Tetragonal MoCu4Al3 from first principles

This crystal was built from MoRu4Al3 (P4/mmm) by replacing Ru by Cu.

How was it computed?
We optimised the atoms and lattice with plane-wave r2SCAN in our DFT code, keeping the symmetry. For comparison we relaxed it with the hybrid HSE06 (our DFT code), PBEsol (our DFT code) and the machine-learned potential SevenNet-0.

Computing times, on virtual CPUs of a shared Intel Xeon server
Method | k-points | One run
r2SCAN (our DFT code) | 9×9×7 | 77 s on 1 CPU
PBEsol (our DFT code) | 9×9×7 | 51 s on 1 CPU
mTASK (VASP) | 9×9×7 | not given
r2SCAN+rVV10 (our DFT code) | 9×9×7 | 50 s on 1 CPU
HSE06 (our DFT code) | 7×7×6 | 79 s on 4 CPUs
SevenNet-0 | n/a | under 1 s on 1 CPU
One run is the wall time to compute the 8-atom cell from scratch, at fixed geometry with those k-points, plus any analysis of its bands, orbitals and charges, which differs between methods.

HSE06 tends to make a metal's bands too wide and its moments too large, so a GGA is often nearer to measurement. The density of states is a broadened average over interpolated bands, and can be 20% or more from the value at the Fermi level itself.

Where are the atoms?
The crystal is tetragonal (P4/mmm). Its primitive cell in POSCAR format:
MoCu4Al3
1.0
3.9654 0 0
0 3.9654 0
0 0 6.6551
Al Mo Cu
3 1 4
Direct
0 0 0.5
0.5 0.5 0
0.5 0.5 0.5
0 0 0
0 0.5 0.2662
0 0.5 0.7338
0.5 0 0.2662
0.5 0 0.7338

What does the calculation predict?
Property | r2SCAN | HSE06 | PBEsol | SevenNet-0
Formation energy (eV/atom) | −0.087 | −0.056 | −0.081 | −0.155
Volume per atom (Å³) | 13.08 | 13.30 | 12.99 | 13.33
Bulk modulus (GPa) | n/a | 143 | 155 | 143
Density of states at E_F (states/eV per atom) | 0.51 | 0.39 | 0.55 | n/a
Shear modulus (GPa) | n/a | 49 | 52 | 36
Debye temperature from elasticity (K) | n/a | 383 | 390 | 328
Highest phonon at Γ (cm⁻¹) | 365 | 351 | 363 | 323

It has no band gap in r2SCAN, and the states at the Fermi level are mainly Mo d and Al p. It has none in HSE06 either.

What is known of its stability?
At 0 K, r2SCAN finds no imaginary vibration at the zone centre, though SevenNet-0 finds it unstable, with imaginary vibration in a supercell of 32 atoms (down to 74i cm⁻¹).